Relaxed structures: CoAl

In CoAl, every Co atom was replaced by Ni, Ru or Ir. Each began in the structure of CoAl, and the atoms and the lattice relaxed within its symmetry.

CoAl (Pm-3m), relaxed in r2SCAN (GPAW):
{"group": "Pm-3m", "cell": {"a": 2.83}, "sites": [["Al", "1a", 0, 0, 0], ["Co", "1b", 0.5, 0.5, 0.5]]}

RuAl (Pm-3m), held on the lattice of CoAl, relaxed in PBEsol (VASP):
{"group": "Pm-3m", "cell": {"a": 2.822}, "sites": [["Al", "1a", 0, 0, 0], ["Ru", "1b", 0.5, 0.5, 0.5]]}

RuAl (Pm-3m), held on the lattice of CoAl, relaxed in PBE (GPAW):
{"group": "Pm-3m", "cell": {"a": 2.857}, "sites": [["Al", "1a", 0, 0, 0], ["Ru", "1b", 0.5, 0.5, 0.5]]}

RuAl (Pm-3m), held on the lattice of CoAl, relaxed in r2SCAN (GPAW):
{"group": "Pm-3m", "cell": {"a": 2.83}, "sites": [["Al", "1a", 0, 0, 0], ["Ru", "1b", 0.5, 0.5, 0.5]]}
